Relaxed structures: Pb3ZrTi2O9

One point defect at a time was put into Pb3ZrTi2O9: O vacancy (site 5 of 6); Zr-on-Ti antisite (5-fold site); Pb vacancy (5-fold site). The perfect cell has 30 atoms. Its lattice was held, and the atoms relaxed.

A neutral O vacancy (site 5 of 6) in Pb3ZrTi2O9 (Cm), 30-atom cell, relaxed in PBEsol (Quantum ESPRESSO):
29
Lattice="0 -5.6046 0 -5.0465 -2.8023 -0.1268 0.9504 0 -13.9087" pbc="T T T"
Pb 0.474 -5.581 -13.808
Zr -1.088 -2.774 -12.63
O -0.008 -4.246 -11.62
O -2.707 -2.853 -11.541
O 0.004 -1.386 -11.535
Pb -2.982 -5.475 -11.38
Ti 0.465 -5.531 -10.332
O -3.563 -6.981 -9.351
O -1.085 -5.597 -9.367
O -3.627 -4.179 -9.298
Pb -1.502 -2.577 -9.035
Ti -3.138 -5.529 -8.117
Pb -0.043 -5.798 -6.95
O -4.527 -5.682 -6.994
O -2.046 -4.368 -6.991
Zr -1.443 -2.922 -5.658
O -0.537 -1.281 -4.698
O -3.086 -2.705 -4.606
O -0.428 -4.14 -4.473
Pb -3.337 -5.797 -4.404
Ti 0.044 -5.69 -3.351
O -4.004 -4.244 -2.452
O -3.977 -7.034 -2.354
O -1.446 -5.643 -2.341
Pb -1.969 -2.852 -2.173
Ti -3.596 -5.618 -1.099
O -2.529 -6.895 -0.066
O -2.537 -4.225 -0.144
O -0.047 -2.775 -0.002

A neutral Zr-on-Ti antisite (5-fold site) in Pb3ZrTi2O9 (Cm), 30-atom cell, relaxed in PBEsol (Quantum ESPRESSO):
30
Lattice="0 -5.6046 0 -5.0465 -2.8023 -0.1268 0.9504 0 -13.9087" pbc="T T T"
O 0.906 -2.802 -13.908
Pb 0.476 -5.605 -13.78
Zr -1.078 -2.802 -12.68
O 0.009 -4.228 -11.622
O 0.009 -1.377 -11.622
Pb -3.021 -5.605 -11.462
O -2.664 -2.802 -11.548
Ti 0.425 -5.605 -10.328
O -3.633 -7.065 -9.408
O -1.145 -5.605 -9.433
O -3.633 -4.144 -9.408
Pb -1.532 -2.802 -9.226
Zr -3.048 -5.605 -8.081
O -1.902 -4.218 -7.072
O -1.902 -1.386 -7.072
O -4.554 -5.605 -6.83
Pb 0.111 -5.605 -6.632
Zr -1.472 -2.802 -5.663
O -3.135 -2.802 -4.576
O -0.469 -4.252 -4.55
O -0.469 -1.353 -4.55
Pb -3.445 -5.605 -4.398
Ti 0.012 -5.605 -3.274
O -4.021 -7.005 -2.379
O -4.021 -4.204 -2.379
O -1.501 -5.605 -2.306
Pb -1.997 -2.802 -2.202
Ti -3.592 -5.605 -1.101
O -2.54 -6.937 -0.12
O -2.54 -4.272 -0.12

A neutral Pb vacancy (5-fold site) in Pb3ZrTi2O9 (Cm), 30-atom cell, relaxed in PBEsol (Quantum ESPRESSO):
29
Lattice="0 -5.6046 0 -5.0465 -2.8023 -0.1268 0.9504 0 -13.9087" pbc="T T T"
O -3.997 -5.605 -13.899
Pb 0.701 -5.605 -13.51
Zr -0.907 -2.802 -12.558
O -2.707 -2.802 -11.714
O -0.066 -4.322 -11.603
O -0.066 -1.282 -11.603
Pb -2.509 -5.605 -11.066
Ti 0.687 -5.605 -10.196
O -3.535 -6.966 -9.376
O -3.535 -4.243 -9.376
O -0.922 -5.605 -9.288
Ti -3.247 -5.605 -8.046
Pb -0.155 -5.605 -7.021
O 0.252 -2.802 -7.044
O -2.283 -6.888 -6.878
O -2.283 -4.321 -6.878
Zr -1.507 -2.802 -5.82
O -0.325 -4.247 -4.706
O -0.325 -1.357 -4.706
Pb -3.424 -5.605 -4.515
O -2.838 -2.802 -4.242
Ti -0.096 -5.605 -3.423
O -1.681 -5.605 -2.605
O -4.156 -7.017 -2.343
O -4.156 -4.192 -2.343
Pb -2.334 -2.802 -2.087
Ti -3.596 -5.605 -1.124
O -2.417 -4.198 -0.29
O -2.417 -1.406 -0.29
